In4Ta2O11 (P-1)

This crystal was modelled from Bi4Ta2O11 (P-1) by replacing Bi by In.

The geometry is from r2SCAN (VASP, 520 eV cutoff) under symmetry constraints. Single-point runs followed with the hybrid HSE06 (VASP).

Computing times, on virtual CPUs of a shared Intel Xeon server
Method | k-points | One run
r2SCAN (VASP) | 3×3×2 | 5 min on 8 CPUs
M05 (VASP) | 2×2×1 | 13 min on 12 CPUs
HSE06 (VASP) | 2×2×1 | 7.9 min on 12 CPUs
One run is the wall time to compute the 34-atom cell from scratch, at fixed geometry with those k-points, plus any analysis of its bands, orbitals and charges, which differs between methods.

An atom moved by 1.1 Å as the cell relaxed, so its bonds may not be those that it was built with.

Triclinic, P-1 (No. 2), with a = 6.160 Å, b = 7.419 Å, c = 9.449 Å, α = 83.3°, β = 87.5°, γ = 85.2°
O 2i (0.947, 0.130, 0.083), 2i (0.088, 0.392, 0.889), 2i (0.089, 0.807, 0.350), 2i (0.173, 0.413, 0.429), 2i (0.764, 0.325, 0.294), 2i (0.308, 0.085, 0.741), 2i (0.281, 0.109, 0.292), 2i (0.398, 0.848, 0.089), 2i (0.415, 0.387, 0.116), 2i (0.506, 0.588, 0.327), 2i (0.543, 0.169, 0.490)
Ta 2i (0.599, 0.160, 0.686), 2i (0.432, 0.329, 0.326)
In 2i (0.937, 0.077, 0.305), 2i (0.113, 0.419, 0.661), 2i (0.249, 0.112, 0.972), 2i (0.763, 0.384, 0.017)

Band gap (eV): r2SCAN gives 2.24, HSE06 gives 3.22
Formation energy (eV/atom): r2SCAN gives −2.283
Volume per atom (Å³): r2SCAN gives 12.56
Harmonic-mean electron mass (m_e): r2SCAN gives 0.361

In r2SCAN the gap is indirect; the valence edge is mainly O p; the conduction edge is mainly In s and O s. M05 typically makes a semiconductor's gap 0.8 eV too wide. The hybrid M05 in the program VASP disagrees on the band gap, giving 4.18 eV.

At 0 K, the machine-learned potential SevenNet-0 finds no imaginary vibration in a supercell of 68 atoms.